Relaxed structures: PbTe

In PbTe, a fraction x of the Pb atoms was replaced by Sn. Every composition used one cell of 8 atoms with 4 of these sites, and the atoms and the lattice relaxed.

PbTe (Fm-3m), relaxed in SG4 (VASP):
{"group": "Fm-3m", "cell": {"a": 6.421}, "sites": [["Pb", "4a", 0, 0, 0], ["Te", "4b", 0, 0, 0.5]]}

PbTe (Fm-3m), relaxed in rVV10+SOC (our DFT code):
{"group": "Fm-3m", "cell": {"a": 6.589}, "sites": [["Pb", "4a", 0, 0, 0], ["Te", "4b", 0, 0, 0.5]]}

PbTe (Fm-3m), relaxed in optB88-vdW (CP2K):
{"group": "Fm-3m", "cell": {"a": 6.625}, "sites": [["Pb", "4a", 0, 0, 0], ["Te", "4b", 0, 0, 0.5]]}

SnPb3Te4 (Pm-3m), relaxed in HSE06 (our DFT code):
{"group": "Pm-3m", "cell": {"a": 6.479}, "sites": [["Pb", "3c", 0, 0.5, 0.5], ["Sn", "1a", 0, 0, 0], ["Te", "1b", 0.5, 0.5, 0.5], ["Te", "3d", 0, 0, 0.5]]}

SnPb3Te4 (Pm-3m), relaxed in r2SCAN (our DFT code):
{"group": "Pm-3m", "cell": {"a": 6.496}, "sites": [["Pb", "3c", 0, 0.5, 0.5], ["Sn", "1a", 0, 0, 0], ["Te", "1b", 0.5, 0.5, 0.5], ["Te", "3d", 0, 0, 0.5]]}

SnPb3Te4 (Pm-3m), relaxed in SG4 (VASP):
{"group": "Pm-3m", "cell": {"a": 6.38}, "sites": [["Pb", "3c", 0, 0.5, 0.5], ["Sn", "1a", 0, 0, 0], ["Te", "1b", 0.5, 0.5, 0.5], ["Te", "3d", 0, 0, 0.5]]}

SnPb3Te4 (Pm-3m), relaxed in rVV10+SOC (our DFT code):
{"group": "Pm-3m", "cell": {"a": 6.558}, "sites": [["Pb", "3c", 0, 0.5, 0.5], ["Sn", "1a", 0, 0, 0], ["Te", "1b", 0.5, 0.5, 0.5], ["Te", "3d", 0, 0, 0.5]]}

SnPb3Te4 (Pm-3m), relaxed in optB88-vdW (CP2K):
{"group": "Pm-3m", "cell": {"a": 6.597}, "sites": [["Pb", "3c", 0, 0.5, 0.5], ["Sn", "1a", 0, 0, 0], ["Te", "1b", 0.5, 0.5, 0.5], ["Te", "3d", 0, 0, 0.5]]}

SnPbTe2 (P4/mmm), relaxed in SG4 (VASP):
{"group": "P4/mmm", "cell": {"a": 4.482, "c": 6.335}, "sites": [["Pb", "1d", 0.5, 0.5, 0.5], ["Sn", "1a", 0, 0, 0], ["Te", "1b", 0, 0, 0.5], ["Te", "1c", 0.5, 0.5, 0]]}

SnPbTe2 (P4/mmm), relaxed in rVV10+SOC (our DFT code):
{"group": "P4/mmm", "cell": {"a": 4.616, "c": 6.527}, "sites": [["Pb", "1d", 0.5, 0.5, 0.5], ["Sn", "1a", 0, 0, 0], ["Te", "1b", 0, 0, 0.5], ["Te", "1c", 0.5, 0.5, 0]]}

SnPbTe2 (P4/mmm), relaxed in optB88-vdW (CP2K):
{"group": "P4/mmm", "cell": {"a": 4.644, "c": 6.567}, "sites": [["Pb", "1d", 0.5, 0.5, 0.5], ["Sn", "1a", 0, 0, 0], ["Te", "1b", 0, 0, 0.5], ["Te", "1c", 0.5, 0.5, 0]]}

Sn3PbTe4 (Pm-3m), relaxed in HSE06 (our DFT code):
{"group": "Pm-3m", "cell": {"a": 6.398}, "sites": [["Pb", "1b", 0.5, 0.5, 0.5], ["Sn", "3d", 0, 0, 0.5], ["Te", "1a", 0, 0, 0], ["Te", "3c", 0, 0.5, 0.5]]}

Sn3PbTe4 (Pm-3m), relaxed in SG4 (VASP):
{"group": "Pm-3m", "cell": {"a": 6.293}, "sites": [["Pb", "1b", 0.5, 0.5, 0.5], ["Sn", "3d", 0, 0, 0.5], ["Te", "1a", 0, 0, 0], ["Te", "3c", 0, 0.5, 0.5]]}

Sn3PbTe4 (Pm-3m), relaxed in rVV10+SOC (our DFT code):
{"group": "Pm-3m", "cell": {"a": 6.494}, "sites": [["Pb", "1b", 0.5, 0.5, 0.5], ["Sn", "3d", 0, 0, 0.5], ["Te", "1a", 0, 0, 0], ["Te", "3c", 0, 0.5, 0.5]]}

Sn3PbTe4 (Pm-3m), relaxed in optB88-vdW (CP2K):
{"group": "Pm-3m", "cell": {"a": 6.537}, "sites": [["Pb", "1b", 0.5, 0.5, 0.5], ["Sn", "3d", 0, 0, 0.5], ["Te", "1a", 0, 0, 0], ["Te", "3c", 0, 0.5, 0.5]]}

SnTe (Fm-3m), relaxed in rVV10+SOC (our DFT code):
{"group": "Fm-3m", "cell": {"a": 6.458}, "sites": [["Sn", "4a", 0, 0, 0], ["Te", "4b", 0, 0, 0.5]]}

SnTe (Fm-3m), relaxed in optB88-vdW (CP2K):
{"group": "Fm-3m", "cell": {"a": 6.505}, "sites": [["Sn", "4a", 0, 0, 0], ["Te", "4b", 0, 0, 0.5]]}
